Relaxed structures: Pd2AuInSn

In Pd2AuInSn, one Pd atom in 12 (next to 3 Au, 2 In, 3 Pd and 3 Sn) was replaced by Fe or Cd. All runs used one cell of 30 atoms, in which the atoms and the lattice relaxed.

Pd2AuInSn (P3m1), relaxed in PBEsol:
{"group": "P3m1", "cell": {"a": 4.439, "c": 5.547}, "sites": [["Au", "1c", "2/3", "1/3", 0.0184], ["In", "1a", 0, 0, 0.2612], ["Pd", "1a", 0, 0, 0.7679], ["Pd", "1c", "2/3", "1/3", 0.5095], ["Sn", "1b", "1/3", "2/3", 0.6931]]}

Fe substituting for Pd (next to 3 Au, 2 In, 3 Pd and 3 Sn) in Pd2AuInSn (P3m1), 1 in 12, spin-polarized, relaxed in r2SCAN:
{"group": "P31m", "cell": {"a": 7.713, "c": 11.197}, "sites": [["Au", "3c", 0, 0.6665, 0.0106], ["Au", "3c", 0, 0.6802, 0.5072], ["Fe", "1a", 0, 0, 0.3862], ["In", "1a", 0, 0, 0.1345], ["In", "1a", 0, 0, 0.6325], ["In", "2b", "1/3", "2/3", 0.1308], ["In", "2b", "1/3", "2/3", 0.6299], ["Pd", "1a", 0, 0, 0.8867], ["Pd", "2b", "1/3", "2/3", 0.3866], ["Pd", "2b", "1/3", "2/3", 0.8842], ["Pd", "3c", 0, 0.6631, 0.2554], ["Pd", "3c", 0, 0.6664, 0.753], ["Sn", "3c", 0, 0.3293, 0.3444], ["Sn", "3c", 0, 0.3332, 0.8452]]}

Fe substituting for Pd (next to 3 Au, 2 In, 3 Pd and 3 Sn) in Pd2AuInSn (P3m1), 1 in 12, spin-polarized, relaxed in PBEsol:
{"group": "P31m", "cell": {"a": 7.666, "c": 11.076}, "sites": [["Au", "3c", 0, 0.6669, 0.0094], ["Au", "3c", 0, 0.6781, 0.5062], ["Fe", "1a", 0, 0, 0.3809], ["In", "1a", 0, 0, 0.136], ["In", "1a", 0, 0, 0.6282], ["In", "2b", "1/3", "2/3", 0.1314], ["In", "2b", "1/3", "2/3", 0.6303], ["Pd", "1a", 0, 0, 0.8865], ["Pd", "2b", "1/3", "2/3", 0.3858], ["Pd", "2b", "1/3", "2/3", 0.8841], ["Pd", "3c", 0, 0.6599, 0.2553], ["Pd", "3c", 0, 0.6666, 0.7527], ["Sn", "3c", 0, 0.3255, 0.3489], ["Sn", "3c", 0, 0.3328, 0.8459]]}

Cd substituting for Pd (next to 3 Au, 2 In, 3 Pd and 3 Sn) in Pd2AuInSn (P3m1), 1 in 12, relaxed in r2SCAN:
{"group": "P31m", "cell": {"a": 7.758, "c": 11.314}, "sites": [["Au", "3c", 0, 0.6604, 0.5133], ["Au", "3c", 0, 0.6614, 0.0121], ["Cd", "1a", 0, 0, 0.3994], ["In", "1a", 0, 0, 0.122], ["In", "1a", 0, 0, 0.6433], ["In", "2b", "1/3", "2/3", 0.1283], ["In", "2b", "1/3", "2/3", 0.6319], ["Pd", "1a", 0, 0, 0.8847], ["Pd", "2b", "1/3", "2/3", 0.3874], ["Pd", "2b", "1/3", "2/3", 0.8838], ["Pd", "3c", 0, 0.667, 0.7572], ["Pd", "3c", 0, 0.688, 0.2561], ["Sn", "3c", 0, 0.334, 0.8474], ["Sn", "3c", 0, 0.3542, 0.3265]]}

Cd substituting for Pd (next to 3 Au, 2 In, 3 Pd and 3 Sn) in Pd2AuInSn (P3m1), 1 in 12, relaxed in PBEsol:
{"group": "P31m", "cell": {"a": 7.722, "c": 11.181}, "sites": [["Au", "3c", 0, 0.6613, 0.5119], ["Au", "3c", 0, 0.6617, 0.0109], ["Cd", "1a", 0, 0, 0.3982], ["In", "1a", 0, 0, 0.123], ["In", "1a", 0, 0, 0.6426], ["In", "2b", "1/3", "2/3", 0.1289], ["In", "2b", "1/3", "2/3", 0.632], ["Pd", "1a", 0, 0, 0.8846], ["Pd", "2b", "1/3", "2/3", 0.3867], ["Pd", "2b", "1/3", "2/3", 0.8835], ["Pd", "3c", 0, 0.6671, 0.7571], ["Pd", "3c", 0, 0.6865, 0.2561], ["Sn", "3c", 0, 0.3339, 0.8487], ["Sn", "3c", 0, 0.3526, 0.3285]]}
